Computed properties of Ba3Pd7In2 (C2/m)

The starting structure is a calculated one from the Alexandria database (agm005621400).

How was it computed?
Structure relaxed by r2SCAN in our DFT code. Also run on that structure: the hybrid HSE06 (our DFT code). Relaxed separately: PBEsol (our DFT code) and the machine-learned potential PET-MAD-S 1.6.

Computing times, on virtual CPUs of a shared AMD EPYC server
Method | k-points | One run
r2SCAN (our DFT code) | 6×6×4 | 2.2 min on 2 CPUs
r2SCAN (VASP) | 6×6×4 | not given
PBEsol (our DFT code) | 6×6×4 | 1.7 min on 1 CPU
r2SCAN+SOC (our DFT code) | 6×6×4 | 3.4 min on 6 CPUs
r2SCAN-L (VASP) | 6×6×4 | not given
HSE06 (our DFT code) | 6×6×4 | 3.7 min on 8 CPUs
PET-MAD-S 1.6 | n/a | under 1 s on 1 CPU
One run is the wall time to compute the 12-atom cell from scratch, at fixed geometry with those k-points, plus any analysis of its bands, orbitals and charges, which differs between methods.

To within 0.02 Å, the relaxed crystal has the higher symmetry R-3m. In a test of crystals so near a higher symmetry, about one in twenty had stopped over 1 meV per atom short of its minimum. HSE06 tends to make a metal's bands too wide and its moments too large, so a GGA is often nearer to measurement. The density of states is a broadened average over interpolated bands, and can be 20% or more from the value at the Fermi level itself.

What does the calculation predict?
Property | r2SCAN | HSE06 | PBEsol | PET-MAD-S 1.6
Formation energy (eV/atom) | −0.638 | n/a | −0.590 | −0.653
Volume per atom (Å³) | 21.91 | n/a | 21.08 | 21.91
Bulk modulus (GPa) | n/a | n/a | 85 | 75
Density of states within 0.4 eV of E_F (states/eV per atom) | 0.42 | 0.36 | 0.44 | n/a
Shear modulus (GPa) | n/a | n/a | 33 | 26
Debye temperature from elasticity (K) | n/a | n/a | 229 | 207

It has no band gap in r2SCAN. It has none in HSE06 either.

What is known of its stability?
At 0 K, PBEsol finds no imaginary vibration at the zone centre.

Where are the atoms?
The crystal is monoclinic (C2/m). Its primitive cell in extended XYZ format, in Å:
12
Lattice="2.9264 -5.0724 -0.0037 -2.9264 -5.0724 -0.0037 0 3.3751 -8.8517" pbc="T T T"
Pd 0 -3.385 -4.43
Pd 1.435 -4.216 -6.715
Pd -1.435 -2.554 -2.144
Pd 0 -1.729 -6.716
Pd 0 -5.041 -2.144
Pd -1.435 -4.216 -6.715
Pd 1.435 -2.554 -2.144
In 0 -6.764 -0.057
In 0 -0.005 -8.803
Ba 0 0 0
Ba 0 -6.765 -5.149
Ba 0 -0.004 -3.711